Computed properties of V2W (P63/mmc)

The starting structure is a calculated one from the Open Quantum Materials Database.

Structure relaxed by r2SCAN in our DFT code. Also run on that structure: the hybrid HSE06 (our DFT code). Relaxed separately: PBEsol (our DFT code) and the machine-learned potential MACE-MPA-0.

Computing times, on virtual CPUs of a shared AMD EPYC server
Method | k-points | One run
r2SCAN (our DFT code) | 8×8×4 | 50 s on 1 CPU
r2SCAN (VASP) | 8×8×4 | not given
PBEsol (our DFT code) | 8×8×4 | 25 s on 1 CPU
r2SCAN+SOC (our DFT code) | 8×8×4 | 65 s on 2 CPUs
OFR2 (VASP) | 8×8×4 | not given
HSE06 (our DFT code) | 8×8×4 | 53 s on 8 CPUs
HSE12 (our DFT code) | 8×8×4 | 47 s on 8 CPUs
MACE-MPA-0 | n/a | under 1 s on 1 CPU
PBEsol+DMFT (w2dynamics) | 8×8×4 | not given
One run is the wall time to compute the 12-atom cell from scratch, at fixed geometry with those k-points, plus any analysis of its bands, orbitals and charges, which differs between methods. DMFT's k-points and times are for primitive cells, which can have fewer atoms, and one run covers its bands and all the iterations of its loop.

HSE06 tends to make a metal's bands too wide and its moments too large, so a GGA is often nearer to measurement. The density of states is a broadened average over interpolated bands, and can be 20% or more from the value at the Fermi level itself.

data_V2W
_symmetry_space_group_name_H-M 'P63/mmc'
_symmetry_Int_Tables_number 194
_cell_length_a 4.925
_cell_length_b 4.925
_cell_length_c 8.048
_cell_angle_alpha 90
_cell_angle_beta 90
_cell_angle_gamma 120
loop_
_atom_site_label
_atom_site_fract_x
_atom_site_fract_y
_atom_site_fract_z
V1 0 0 0
V2 0.1698 0.3396 0.25
W1 0.6667 0.3333 0.061

At 0 K, PBEsol finds no imaginary vibration at the zone centre.

Formation energy (eV/atom): r2SCAN gives −0.026, PBEsol gives −0.022, MACE-MPA-0 gives −0.021
Volume per atom (Å³): r2SCAN gives 14.09, PBEsol gives 13.85, MACE-MPA-0 gives 14.25
Bulk modulus (GPa): PBEsol gives 249, MACE-MPA-0 gives 211
Density of states within 0.4 eV of E_F (states/eV per atom): r2SCAN gives 0.70, HSE06 gives 0.43, PBEsol gives 0.81
Shear modulus (GPa): PBEsol gives 101, MACE-MPA-0 gives 79
Debye temperature from elasticity (K): PBEsol gives 413, MACE-MPA-0 gives 368
Highest phonon at Γ (cm⁻¹): PBEsol gives 430, MACE-MPA-0 gives 262

It has no band gap in r2SCAN, and the states at the Fermi level are mainly V d. It has none in HSE06 or HSE12 either. Dynamical mean-field theory (PBEsol+DMFT in w2dynamics; U = 4.9 eV and J = 0.64 eV on V d) describes the paramagnet at 600 K. Such results depend on U and J. The paramagnet is a Fermi liquid. It has a mass enhancement of 1.2 and no large unscreened d moment.